Relaxed structures: MgZnO2

In MgZnO2, every O atom was replaced by S, Se or Te. Each began in the structure of MgZnO2, and the atoms and the lattice relaxed within its symmetry.

MgZnO2 (Pmc21), relaxed in r2SCAN (our DFT code):
{"group": "Pmc2_1", "cell": {"a": 3.265, "b": 5.614, "c": 5.153}, "sites": [["Mg", "2a", 0, 0.3294, 0.0021], ["O", "2a", 0, 0.3361, 0.6184], ["O", "2b", 0.5, 0.1676, 0.1167], ["Zn", "2b", 0.5, 0.1671, 0.5023]]}

MgZnO2 (Pmc21), relaxed in LDA (GPAW):
{"group": "Pmc2_1", "cell": {"a": 3.225, "b": 5.531, "c": 5.091}, "sites": [["Mg", "2a", 0, 0.3278, 0.0019], ["O", "2a", 0, 0.335, 0.6167], ["O", "2b", 0.5, 0.1651, 0.1188], ["Zn", "2b", 0.5, 0.1679, 0.502]]}

MgZnO2 (Pmc21), relaxed in r2SCAN+D3(BJ)-ATM (our DFT code):
{"group": "Pmc2_1", "cell": {"a": 3.258, "b": 5.601, "c": 5.136}, "sites": [["Mg", "2a", 0, 0.3293, 0.0022], ["O", "2a", 0, 0.3362, 0.6183], ["O", "2b", 0.5, 0.1676, 0.1165], ["Zn", "2b", 0.5, 0.1672, 0.5025]]}

MgZnO2 (Pmc21), relaxed in HSE06 (VASP):
{"group": "Pmc2_1", "cell": {"a": 3.273, "b": 5.634, "c": 5.168}, "sites": [["Mg", "2a", 0, 0.3302, 0.0021], ["O", "2a", 0, 0.3369, 0.6194], ["O", "2b", 0.5, 0.1687, 0.1157], ["Zn", "2b", 0.5, 0.1671, 0.5022]]}

MgZnS2 (Pmc21), relaxed in r2SCAN (our DFT code):
{"group": "Pmc2_1", "cell": {"a": 3.907, "b": 6.794, "c": 6.368}, "sites": [["Mg", "2a", 0, 0.3292, 0.9981], ["S", "2a", 0, 0.3263, 0.6129], ["S", "2b", 0.5, 0.1565, 0.1303], ["Zn", "2b", 0.5, 0.1639, 0.4981]]}

MgZnS2 (Pmc21), relaxed in r2SCAN+D3(BJ)-ATM (our DFT code):
{"group": "Pmc2_1", "cell": {"a": 3.89, "b": 6.768, "c": 6.344}, "sites": [["Mg", "2a", 0, 0.3292, 0.998], ["S", "2a", 0, 0.3265, 0.6129], ["S", "2b", 0.5, 0.1565, 0.1303], ["Zn", "2b", 0.5, 0.1641, 0.4981]]}

MgZnSe2 (Pmc21), relaxed in r2SCAN (our DFT code):
{"group": "Pmc2_1", "cell": {"a": 4.099, "b": 7.134, "c": 6.708}, "sites": [["Mg", "2a", 0, 0.3294, 0.9973], ["Se", "2a", 0, 0.3261, 0.6132], ["Se", "2b", 0.5, 0.1567, 0.1309], ["Zn", "2b", 0.5, 0.1636, 0.4979]]}

MgZnSe2 (Pmc21), relaxed in LDA (GPAW):
{"group": "Pmc2_1", "cell": {"a": 4.026, "b": 7.033, "c": 6.608}, "sites": [["Mg", "2a", 0, 0.329, 0.997], ["Se", "2a", 0, 0.3252, 0.6116], ["Se", "2b", 0.5, 0.1543, 0.1328], ["Zn", "2b", 0.5, 0.1636, 0.498]]}

MgZnSe2 (Pmc21), relaxed in r2SCAN+D3(BJ)-ATM (our DFT code):
{"group": "Pmc2_1", "cell": {"a": 4.081, "b": 7.105, "c": 6.682}, "sites": [["Mg", "2a", 0, 0.3295, 0.9973], ["Se", "2a", 0, 0.3263, 0.6133], ["Se", "2b", 0.5, 0.1567, 0.1309], ["Zn", "2b", 0.5, 0.1638, 0.4979]]}

MgZnTe2 (Pmc21), relaxed in r2SCAN (our DFT code):
{"group": "Pmc2_1", "cell": {"a": 4.427, "b": 7.727, "c": 7.294}, "sites": [["Mg", "2a", 0, 0.3302, 0.9963], ["Te", "2a", 0, 0.3243, 0.6126], ["Te", "2b", 0.5, 0.1554, 0.1329], ["Zn", "2b", 0.5, 0.1627, 0.4976]]}

MgZnTe2 (Pmc21), relaxed in PBEsol (our DFT code):
{"group": "Pmc2_1", "cell": {"a": 4.394, "b": 7.691, "c": 7.246}, "sites": [["Mg", "2a", 0, 0.3301, 0.9963], ["Te", "2a", 0, 0.3235, 0.6113], ["Te", "2b", 0.5, 0.1539, 0.134], ["Zn", "2b", 0.5, 0.1627, 0.4978]]}

MgZnTe2 (Pmc21), relaxed in r2SCAN+D3(BJ)-ATM (our DFT code):
{"group": "Pmc2_1", "cell": {"a": 4.404, "b": 7.689, "c": 7.261}, "sites": [["Mg", "2a", 0, 0.3303, 0.9962], ["Te", "2a", 0, 0.3245, 0.6127], ["Te", "2b", 0.5, 0.1555, 0.1329], ["Zn", "2b", 0.5, 0.1629, 0.4975]]}

MgZnTe2 (Pmc21), relaxed in HSE06 (VASP):
{"group": "Pmc2_1", "cell": {"a": 4.44, "b": 7.74, "c": 7.3}, "sites": [["Mg", "2a", 0, 0.3307, 0.9967], ["Te", "2a", 0, 0.3249, 0.6134], ["Te", "2b", 0.5, 0.1568, 0.1316], ["Zn", "2b", 0.5, 0.1631, 0.4976]]}
